Relaxed structures: Cs2CaH4

In Cs2CaH4, every Ca atom was replaced by Zn, Sr, Cd or Ba. Each began in the structure of Cs2CaH4, and the atoms and the lattice relaxed within its symmetry.

Cs2CaH4 (I4/mmm), relaxed in TPSS (VASP):
{"group": "I4/mmm", "cell": {"a": 4.586, "c": 15.526}, "sites": [["Ca", "2a", 0, 0, 0], ["Cs", "4e", 0, 0, 0.3533], ["H", "4c", 0, 0.5, 0], ["H", "4e", 0, 0, 0.1476]]}

Cs2CaH4 (I4/mmm), relaxed in OFR2 (VASP):
{"group": "I4/mmm", "cell": {"a": 4.531, "c": 15.252}, "sites": [["Ca", "2a", 0, 0, 0], ["Cs", "4e", 0, 0, 0.3519], ["H", "4c", 0, 0.5, 0], ["H", "4e", 0, 0, 0.1496]]}

Cs2CaH4 (I4/mmm), relaxed in WC (SIESTA):
{"group": "I4/mmm", "cell": {"a": 4.528, "c": 15.218}, "sites": [["Ca", "2a", 0, 0, 0], ["Cs", "4e", 0, 0, 0.3525], ["H", "4c", 0, 0.5, 0], ["H", "4e", 0, 0, 0.1496]]}

Cs2ZnH4 (I4/mmm), unstable to distortion according to a learned potential, relaxed in TPSS (VASP):
{"group": "I4/mmm", "cell": {"a": 4.218, "c": 14.743}, "sites": [["Cs", "4e", 0, 0, 0.363], ["H", "4c", 0, 0.5, 0], ["H", "4e", 0, 0, 0.1165], ["Zn", "2a", 0, 0, 0]]}

Cs2ZnH4 (I4/mmm), unstable to distortion according to a learned potential, relaxed in OFR2 (VASP):
{"group": "I4/mmm", "cell": {"a": 4.168, "c": 14.172}, "sites": [["Cs", "4e", 0, 0, 0.3577], ["H", "4c", 0, 0.5, 0], ["H", "4e", 0, 0, 0.1203], ["Zn", "2a", 0, 0, 0]]}

Cs2ZnH4 (I4/mmm), unstable to distortion according to a learned potential, relaxed in WC (SIESTA):
{"group": "I4/mmm", "cell": {"a": 4.156, "c": 14.18}, "sites": [["Cs", "4e", 0, 0, 0.357], ["H", "4c", 0, 0.5, 0], ["H", "4e", 0, 0, 0.1213], ["Zn", "2a", 0, 0, 0]]}

Cs2SrH4 (I4/mmm), relaxed in PBEsol (our DFT code):
{"group": "I4/mmm", "cell": {"a": 4.758, "c": 15.478}, "sites": [["Cs", "4e", 0, 0, 0.3526], ["H", "4c", 0, 0.5, 0], ["H", "4e", 0, 0, 0.1583], ["Sr", "2a", 0, 0, 0]]}

Cs2SrH4 (I4/mmm), relaxed in TPSS (VASP):
{"group": "I4/mmm", "cell": {"a": 4.827, "c": 15.768}, "sites": [["Cs", "4e", 0, 0, 0.3522], ["H", "4c", 0, 0.5, 0], ["H", "4e", 0, 0, 0.1568], ["Sr", "2a", 0, 0, 0]]}

Cs2SrH4 (I4/mmm), relaxed in OFR2 (VASP):
{"group": "I4/mmm", "cell": {"a": 4.765, "c": 15.539}, "sites": [["Cs", "4e", 0, 0, 0.3522], ["H", "4c", 0, 0.5, 0], ["H", "4e", 0, 0, 0.1581], ["Sr", "2a", 0, 0, 0]]}

Cs2SrH4 (I4/mmm), relaxed in WC (SIESTA):
{"group": "I4/mmm", "cell": {"a": 4.76, "c": 15.5}, "sites": [["Cs", "4e", 0, 0, 0.3523], ["H", "4c", 0, 0.5, 0], ["H", "4e", 0, 0, 0.158], ["Sr", "2a", 0, 0, 0]]}

Cs2CdH4 (I4/mmm), unstable to distortion according to a learned potential, relaxed in PBEsol (our DFT code):
{"group": "I4/mmm", "cell": {"a": 4.319, "c": 14.576}, "sites": [["Cd", "2a", 0, 0, 0], ["Cs", "4e", 0, 0, 0.3576], ["H", "4c", 0, 0.5, 0], ["H", "4e", 0, 0, 0.1323]]}

Cs2CdH4 (I4/mmm), unstable to distortion according to a learned potential, relaxed in TPSS (VASP):
{"group": "I4/mmm", "cell": {"a": 4.403, "c": 14.959}, "sites": [["Cd", "2a", 0, 0, 0], ["Cs", "4e", 0, 0, 0.3606], ["H", "4c", 0, 0.5, 0], ["H", "4e", 0, 0, 0.1309]]}

Cs2CdH4 (I4/mmm), unstable to distortion according to a learned potential, relaxed in OFR2 (VASP):
{"group": "I4/mmm", "cell": {"a": 4.342, "c": 14.57}, "sites": [["Cd", "2a", 0, 0, 0], ["Cs", "4e", 0, 0, 0.3572], ["H", "4c", 0, 0.5, 0], ["H", "4e", 0, 0, 0.1335]]}

Cs2CdH4 (I4/mmm), unstable to distortion according to a learned potential, relaxed in WC (SIESTA):
{"group": "I4/mmm", "cell": {"a": 4.315, "c": 14.498}, "sites": [["Cd", "2a", 0, 0, 0], ["Cs", "4e", 0, 0, 0.3569], ["H", "4c", 0, 0.5, 0], ["H", "4e", 0, 0, 0.1332]]}

Cs2BaH4 (I4/mmm), unstable to distortion according to a learned potential, relaxed in PBEsol (our DFT code):
{"group": "I4/mmm", "cell": {"a": 5.05, "c": 15.687}, "sites": [["Ba", "2a", 0, 0, 0], ["Cs", "4e", 0, 0, 0.3533], ["H", "4c", 0, 0.5, 0], ["H", "4e", 0, 0, 0.1671]]}

Cs2BaH4 (I4/mmm), unstable to distortion according to a learned potential, relaxed in TPSS (VASP):
{"group": "I4/mmm", "cell": {"a": 5.136, "c": 15.989}, "sites": [["Ba", "2a", 0, 0, 0], ["Cs", "4e", 0, 0, 0.3517], ["H", "4c", 0, 0.5, 0], ["H", "4e", 0, 0, 0.166]]}

Cs2BaH4 (I4/mmm), unstable to distortion according to a learned potential, relaxed in OFR2 (VASP):
{"group": "I4/mmm", "cell": {"a": 5.046, "c": 15.74}, "sites": [["Ba", "2a", 0, 0, 0], ["Cs", "4e", 0, 0, 0.3533], ["H", "4c", 0, 0.5, 0], ["H", "4e", 0, 0, 0.1668]]}

Cs2BaH4 (I4/mmm), unstable to distortion according to a learned potential, relaxed in WC (SIESTA):
{"group": "I4/mmm", "cell": {"a": 5.046, "c": 15.71}, "sites": [["Ba", "2a", 0, 0, 0], ["Cs", "4e", 0, 0, 0.3528], ["H", "4c", 0, 0.5, 0], ["H", "4e", 0, 0, 0.1668]]}

Cs2SrH4 (I4/mmm), held on the lattice of Cs2CaH4, relaxed in r2SCAN (our DFT code):
{"group": "I4/mmm", "cell": {"a": 4.59, "c": 15.525}, "sites": [["Cs", "4e", 0, 0, 0.3504], ["H", "4c", 0, 0.5, 0], ["H", "4e", 0, 0, 0.1582], ["Sr", "2a", 0, 0, 0]]}

Cs2SrH4 (I4/mmm), held on the lattice of Cs2CaH4, relaxed in PBEsol (our DFT code):
{"group": "I4/mmm", "cell": {"a": 4.529, "c": 15.218}, "sites": [["Cs", "4e", 0, 0, 0.3511], ["H", "4c", 0, 0.5, 0], ["H", "4e", 0, 0, 0.1596], ["Sr", "2a", 0, 0, 0]]}

Cs2SrH4 (I4/mmm), held on the lattice of Cs2CaH4, relaxed in TPSS (VASP):
{"group": "I4/mmm", "cell": {"a": 4.586, "c": 15.535}, "sites": [["Cs", "4e", 0, 0, 0.3506], ["H", "4c", 0, 0.5, 0], ["H", "4e", 0, 0, 0.1582], ["Sr", "2a", 0, 0, 0]]}

Cs2SrH4 (I4/mmm), held on the lattice of Cs2CaH4, relaxed in OFR2 (VASP):
{"group": "I4/mmm", "cell": {"a": 4.531, "c": 15.256}, "sites": [["Cs", "4e", 0, 0, 0.3506], ["H", "4c", 0, 0.5, 0], ["H", "4e", 0, 0, 0.1594], ["Sr", "2a", 0, 0, 0]]}

Cs2SrH4 (I4/mmm), held on the lattice of Cs2CaH4, relaxed in WC (SIESTA):
{"group": "I4/mmm", "cell": {"a": 4.528, "c": 15.219}, "sites": [["Cs", "4e", 0, 0, 0.3508], ["H", "4c", 0, 0.5, 0], ["H", "4e", 0, 0, 0.1595], ["Sr", "2a", 0, 0, 0]]}
